Relaxed structures: PtSeTe

One point defect at a time was put into PtSeTe: Se vacancy; Te vacancy; Se-on-Pt antisite. The perfect cell has 27 atoms. Its lattice was held, and the atoms relaxed.

A neutral Se vacancy in PtSeTe (P3m1), 27-atom cell, relaxed in PBE (VASP):
{"group": "R3m", "cell": {"a": 11.853, "c": 15.686}, "sites": [["Pt", "9b", 0.1057, 0.5528, 0.9981], ["Pt", "9b", 0.109, 0.5545, 0.6618], ["Pt", "9b", 0.111, 0.5555, 0.333], ["Se", "3a", 0, 0, 0.5856], ["Se", "3a", 0, 0, 0.9113], ["Se", "18c", 0.0019, 0.3336, 0.2513], ["Te", "9b", 0.2166, 0.1083, 0.7572], ["Te", "9b", 0.2167, 0.1084, 0.4141], ["Te", "9b", 0.2182, 0.1091, 0.0844]]}

A neutral Te vacancy in PtSeTe (P3m1), 27-atom cell, relaxed in PBE (VASP):
{"group": "R3m", "cell": {"a": 11.853, "c": 15.686}, "sites": [["Pt", "9b", 0.2207, 0.1104, 0.8828], ["Pt", "9b", 0.2215, 0.4429, 0.8882], ["Pt", "9b", 0.2215, 0.1107, 0.552], ["Se", "9b", 0.1081, 0.2162, 0.4695], ["Se", "9b", 0.1085, 0.2169, 0.8098], ["Se", "9b", 0.1103, 0.2206, 0.1417], ["Te", "3a", 0, 0, 0.314], ["Te", "3a", 0, 0, 0.6411], ["Te", "18c", 0.005, 0.336, 0.6396]]}

A neutral Se-on-Pt antisite in PtSeTe (P3m1), 27-atom cell, relaxed in PBE (VASP):
{"group": "R3m", "cell": {"a": 11.853, "c": 15.686}, "sites": [["Pt", "3a", 0, 0, 0.4401], ["Pt", "3a", 0, 0, 0.7762], ["Pt", "18c", 0.0016, 0.3342, 0.442], ["Se", "3a", 0, 0, 0.1057], ["Se", "9b", 0.2126, 0.4251, 0.6878], ["Se", "9b", 0.2219, 0.4438, 0.3619], ["Se", "9b", 0.222, 0.111, 0.3614], ["Te", "9b", 0.1024, 0.5512, 0.8682], ["Te", "9b", 0.1104, 0.2207, 0.5312], ["Te", "9b", 0.1106, 0.2212, 0.8649]]}
